Relaxed structures: NaYS2

Hydrostatic pressure was applied to NaYS2. The atoms and the lattice relaxed at each pressure.

NaYS2 (R-3m), relaxed in PBEsol (VASP):
{"group": "R-3m", "cell": {"a": 3.934, "c": 19.751}, "sites": [["Na", "3a", 0, 0, 0], ["S", "6c", 0, 0, 0.2426], ["Y", "3b", 0, 0, 0.5]]}

NaYS2 (R-3m), relaxed in LDA (GPAW):
{"group": "R-3m", "cell": {"a": 3.894, "c": 19.38}, "sites": [["Na", "3a", 0, 0, 0], ["S", "6c", 0, 0, 0.2436], ["Y", "3b", 0, 0, 0.5]]}

NaYS2 (R-3m), relaxed in SCAN (VASP):
{"group": "R-3m", "cell": {"a": 3.966, "c": 19.723}, "sites": [["Na", "3a", 0, 0, 0], ["S", "6c", 0, 0, 0.2433], ["Y", "3b", 0, 0, 0.5]]}

NaYS2 (R-3m), at 0.5 GPa, relaxed in PBEsol (VASP):
{"group": "R-3m", "cell": {"a": 3.924, "c": 19.649}, "sites": [["Na", "3a", 0, 0, 0], ["S", "6c", 0, 0, 0.243], ["Y", "3b", 0, 0, 0.5]]}

NaYS2 (R-3m), at 0.5 GPa, relaxed in LDA (GPAW):
{"group": "R-3m", "cell": {"a": 3.885, "c": 19.292}, "sites": [["Na", "3a", 0, 0, 0], ["S", "6c", 0, 0, 0.2439], ["Y", "3b", 0, 0, 0.5]]}

NaYS2 (R-3m), at 0.5 GPa, relaxed in SCAN (VASP):
{"group": "R-3m", "cell": {"a": 3.955, "c": 19.659}, "sites": [["Na", "3a", 0, 0, 0], ["S", "6c", 0, 0, 0.2436], ["Y", "3b", 0, 0, 0.5]]}

NaYS2 (R-3m), at 1 GPa, relaxed in PBEsol (VASP):
{"group": "R-3m", "cell": {"a": 3.915, "c": 19.552}, "sites": [["Na", "3a", 0, 0, 0], ["S", "6c", 0, 0, 0.2434], ["Y", "3b", 0, 0, 0.5]]}

NaYS2 (R-3m), at 1 GPa, relaxed in LDA (GPAW):
{"group": "R-3m", "cell": {"a": 3.876, "c": 19.203}, "sites": [["Na", "3a", 0, 0, 0], ["S", "6c", 0, 0, 0.2443], ["Y", "3b", 0, 0, 0.5]]}

NaYS2 (R-3m), at 1 GPa, relaxed in SCAN (VASP):
{"group": "R-3m", "cell": {"a": 3.946, "c": 19.567}, "sites": [["Na", "3a", 0, 0, 0], ["S", "6c", 0, 0, 0.2439], ["Y", "3b", 0, 0, 0.5]]}

NaYS2 (R-3m), at 2 GPa, relaxed in PBEsol (VASP):
{"group": "R-3m", "cell": {"a": 3.897, "c": 19.371}, "sites": [["Na", "3a", 0, 0, 0], ["S", "6c", 0, 0, 0.2441], ["Y", "3b", 0, 0, 0.5]]}

NaYS2 (R-3m), at 2 GPa, relaxed in LDA (GPAW):
{"group": "R-3m", "cell": {"a": 3.86, "c": 19.039}, "sites": [["Na", "3a", 0, 0, 0], ["S", "6c", 0, 0, 0.2449], ["Y", "3b", 0, 0, 0.5]]}

NaYS2 (R-3m), at 2 GPa, relaxed in SCAN (VASP):
{"group": "R-3m", "cell": {"a": 3.929, "c": 19.392}, "sites": [["Na", "3a", 0, 0, 0], ["S", "6c", 0, 0, 0.2446], ["Y", "3b", 0, 0, 0.5]]}
